Crystal record: PbGeTe4 (I422)

PbGeTe4 was derived from PbTe2 (I4/mcm) by replacing 50% of the Pb by Ge in an ordered pattern.

How was it computed?
The geometry is from r2SCAN (our DFT code, 500 eV cutoff) under symmetry constraints. Single-point runs followed with LDA+SOC (VASP). Values from PBEsol (our DFT code) and the machine-learned potential MACE-MPA-0 follow a separate relaxation.

Computing times, on virtual CPUs of a shared AMD EPYC server
Method | k-points | One run
r2SCAN (our DFT code) | 8×8×8 | 94 s on 1 CPU
r2SCAN (VASP) | 8×8×8 | not given
PBEsol (our DFT code) | 8×8×8 | 57 s on 1 CPU
LDA+SOC (VASP) | 8×8×8 | not given
r2SCAN+SOC (our DFT code) | 8×8×8 | 1.8 min on 2 CPUs
OFR2 (VASP) | 8×8×8 | not given
HSE06 (our DFT code) | 7×7×7 | 63 s on 8 CPUs
MACE-MPA-0 | n/a | under 1 s on 1 CPU
One run is the wall time to compute the 6-atom cell from scratch, at fixed geometry with those k-points, plus any analysis of its bands, orbitals and charges, which differs between methods.

The density of states is a broadened average over interpolated bands, and can be 20% or more from the value at the Fermi level itself.

What does the calculation predict?
Method | Formation energy (eV/atom) | Volume per atom (Å³) | Density of states at E_F (states/eV per atom) | Highest phonon at Γ (cm⁻¹)
r2SCAN | −0.023 | 31.32 | 0.13 | 177
PBEsol | −0.032 | 29.65 | 0.22 | 164
LDA+SOC | n/a | n/a | 0.22 | n/a
MACE-MPA-0 | −0.069 | 31.21 | n/a | 143

It has no band gap in r2SCAN, and the states at the Fermi level are mainly Te p and Ge p. It has none in HSE06 either.

What is known of its stability?
At 0 K, r2SCAN finds it unstable, with imaginary vibration at the zone centre (down to 113i cm⁻¹).

Where are the atoms?
The crystal is tetragonal (I422). Its primitive cell in JSON:
{"lattice_angstrom": [[3.4591, -3.4591, 3.9262], [-3.4591, 3.4591, 3.9262], [-3.4591, -3.4591, -3.9262]], "species": ["Te", "Te", "Te", "Te", "Ge", "Pb"], "fractional": [[0.8578, 0.3578, 0.2157], [0.1422, 0.6422, 0.7843], [0.3578, 0.1422, 0.5], [0.6422, 0.8578, 0.5], [0.75, 0.75, 0.0], [0.25, 0.25, 0.0]]}